Crystal record: YCuPO (P4/nmm)

YCuPO was derived from YZnPO (P4/nmm) by replacing Zn by Cu.

Structure relaxed by r2SCAN in our DFT code. Relaxed separately: the hybrid HSE06 (our DFT code), PBEsol (our DFT code) and the machine-learned potential CHGNet 0.3.0.

Computing times, on virtual CPUs of a shared AMD EPYC server
Method | k-points | One run
r2SCAN (our DFT code) | 9×9×4 | 37 s on 1 CPU
r2SCAN (VASP) | 9×9×4 | not given
PBEsol (our DFT code) | 9×9×4 | 22 s on 1 CPU
mTASK (VASP) | 9×9×4 | not given
r2SCAN+rVV10 (our DFT code) | 9×9×4 | 28 s on 1 CPU
HSEsol (our DFT code) | 9×9×4 | 64 s on 4 CPUs
HSE06 (our DFT code) | 9×9×4 | 60 s on 6 CPUs
CHGNet 0.3.0 | n/a | under 1 s on 1 CPU
One run is the wall time to compute the 8-atom cell from scratch, at fixed geometry with those k-points, plus any analysis of its bands, orbitals and charges, which differs between methods.

The formation energy's elemental references include orthorhombic P. HSE06 tends to make a metal's bands too wide and its moments too large, so a GGA is often nearer to measurement. The density of states is a broadened average over interpolated bands, and can be 20% or more from the value at the Fermi level itself.

The crystal is tetragonal (P4/nmm). Its primitive cell in extended XYZ format, in Å:
8
Lattice="3.8621 0 0 0 3.8621 0 0 0 8.192" pbc="T T T"
O 0 0 4.096
O 1.931 1.931 4.096
P 1.931 0 6.899
P 0 1.931 1.293
Cu 0 0 0
Cu 1.931 1.931 0
Y 1.931 0 2.981
Y 0 1.931 5.211

Property | Method and value
Formation energy (eV/atom) | r2SCAN gives −1.948, HSE06 gives −1.831, PBEsol gives −1.825
Volume per atom (Å³) | r2SCAN gives 15.27, HSE06 gives 15.31, PBEsol gives 14.78, CHGNet 0.3.0 gives 15.24
Bulk modulus (GPa) | HSE06 gives 95, PBEsol gives 99, CHGNet 0.3.0 gives 88
Density of states at E_F (states/eV per atom) | r2SCAN gives 0.35, HSE06 gives 0.26, PBEsol gives 0.37
Shear modulus (GPa) | HSE06 gives 43, PBEsol gives 45, CHGNet 0.3.0 gives 22
Debye temperature from elasticity (K) | HSE06 gives 378, PBEsol gives 385, CHGNet 0.3.0 gives 270
Highest phonon at Γ (cm⁻¹) | r2SCAN gives 531, HSE06 gives 528, PBEsol gives 524, CHGNet 0.3.0 gives 408

It has no band gap in r2SCAN, and the states at the Fermi level are mainly P p and Cu d. It has none in HSEsol or HSE06 either.

At 0 K, r2SCAN finds no imaginary vibration at the zone centre.